Crystal record: Ni13Ga8Ge (C2/m)

The starting structure is that of Ni13Ga9 (C2/m), with the Ga on one of its sites replaced by Ge.

Method
VASP relaxed the atoms and the lattice in PBE, with PBE PAW potentials (Ni_pv, Ga_d, Ge_d), a 520 eV cutoff, Gaussian smearing of 0.1 eV and 5×5×4 k-points along the computed cell's own vectors. The spins are collinear and spin–orbit coupling is left out, so no moment has an orbital part. An atom's moment is the part within a sphere round it, so the atoms' moments needn't add up to the cell's.

Computing times, on virtual CPUs of a shared Intel Xeon server
Method | k-points | Work | Runs | Total CPU time
PBE (VASP) | 5×5×4 | 1 cell of 22 atoms, relaxed | 4 | 8.5 h
A total includes any relaxation, mostly from another method's geometry, and further runs for band edges, spin states, other properties or references, whose cells and meshes can differ.

The PBE formation energy is against the pure elements, each relaxed by the same method, and has no fitted corrections. In a test on known compounds, such values lay typically 0.05 eV per atom from measured enthalpies, and over 0.18 in one case of ten. It doesn't show whether the crystal is stable against other compounds.

Results
Net spin moment of the 22-atom cell: PBE gives 0.00 μB
Formation energy: PBE gives −0.374 eV/atom
Volume: PBE gives 12.34 Å³ per atom

In PBE the state given has no atom with a moment of 0.1 μB or more, and no gap or one of under 0.1 eV. Its spins started with sizes of 1.5 μB on Ni. The crystal was first relaxed from a start with parallel spins, and two other patterns of signs were then tried at that geometry. Both ended with much the same moments as the first. An order that wasn't tried may lie lower. The relaxation kept the symmetry of the atoms and their starting spins. Any distortions of under 0.02 Å were then averaged out.

Structure
The crystal is monoclinic, C2/m (No. 12), with a = 9.929 Å, b = 7.894 Å, c = 8.480 Å, β = 125.3°. These and the sites are of the conventional cell, and the computed one has 22 atoms.

Element | Site | Position | Spin moment in PBE (μB)
Ni | 8j | 0.3056, 0.2371, 0.3405 | 0.00
Ni | 4i | 0.4483, 0, 0.1817 | 0.00
Ni | 4i | 0.2606, 0, 0.5142 | 0.00
Ni | 4g | 0, 0.2616, 0 | 0.00
Ni | 2c | 0, 0, 1/2 | 0.00
Ni | 4e | 1/4, 1/4, 0 | 0.00
Ga | 8j | 0.0385, 0.2059, 0.3063 | 0.00
Ga | 4i | 0.1681, 0, 0.1080 | 0.00
Ga | 4i | 0.7076, 0, 0.1666 | 0.00
Ge | 2d | 0, 1/2, 1/2 | 0.00